Relaxed structures: MgZn

Films of MgZn with (100) faces were cut to different thicknesses. Each has the bulk's composition, and bare surfaces. Indices refer to the conventional cell of the ordered crystal (Pmmn). On the hexagonal axes of the simpler crystal in which Mg and Zn aren't told apart, (100) is of the type {11-20}. The in-plane lattice was held at the bulk's, and all atoms relaxed.

MgZn (Pmmn), relaxed in PBE (VASP):
{"group": "Pmmn", "origin": 2, "cell": {"a": 3.083, "b": 4.845, "c": 4.95}, "sites": [["Mg", "2a", 0.25, 0.25, 0.898], ["Zn", "2b", 0.25, 0.75, 0.5947]]}

The (100) surface of MgZn (Pmmn), 4.7 Å film, relaxed in PBE (VASP):
6
Lattice="4.8446 0 0 0 4.9498 0 0 0 16.1161" pbc="T T F"
Mg 2.422 0.513 6.487
Zn 0 1.971 6.735
Zn 2.422 3.026 8.058
Mg 0 4.414 8.058
Zn 0 1.971 9.381
Mg 2.422 0.513 9.629

The (100) surface of MgZn (Pmmn), 6.2 Å film, relaxed in PBE (VASP):
8
Lattice="4.8446 0 0 0 4.9498 0 0 0 17.6741" pbc="T T F"
Mg 2.422 0.52 6.473
Zn 0 1.898 7.006
Zn 2.422 2.971 7.813
Mg 0 4.359 8.097
Mg 2.422 0.591 9.578
Zn 0 1.979 9.862
Zn 2.422 3.052 10.668
Mg 0 4.43 11.201

The (100) surface of MgZn (Pmmn), 7.8 Å film, relaxed in PBE (VASP):
10
Lattice="4.8446 0 0 0 4.9498 0 0 0 19.2322" pbc="T T F"
Mg 2.422 0.562 6.486
Zn 0 1.931 6.899
Zn 2.422 2.988 7.982
Mg 0 4.41 8.034
Mg 2.422 0.538 9.616
Zn 0 1.987 9.616
Zn 2.422 2.988 11.25
Mg 0 4.41 11.198
Zn 0 1.931 12.333
Mg 2.422 0.562 12.747

The (100) surface of MgZn (Pmmn), 9.3 Å film, relaxed in PBE (VASP):
12
Lattice="4.8446 0 0 0 4.9498 0 0 0 20.7902" pbc="T T F"
Mg 2.422 0.495 6.474
Zn 0 1.801 7.077
Zn 2.422 2.948 7.854
Mg 0 4.285 8.148
Mg 2.422 0.54 9.509
Zn 0 1.945 9.914
Zn 2.422 3.005 10.876
Mg 0 4.41 11.281
Mg 2.422 0.664 12.642
Zn 0 2.001 12.937
Zn 2.422 3.148 13.713
Mg 0 4.455 14.316
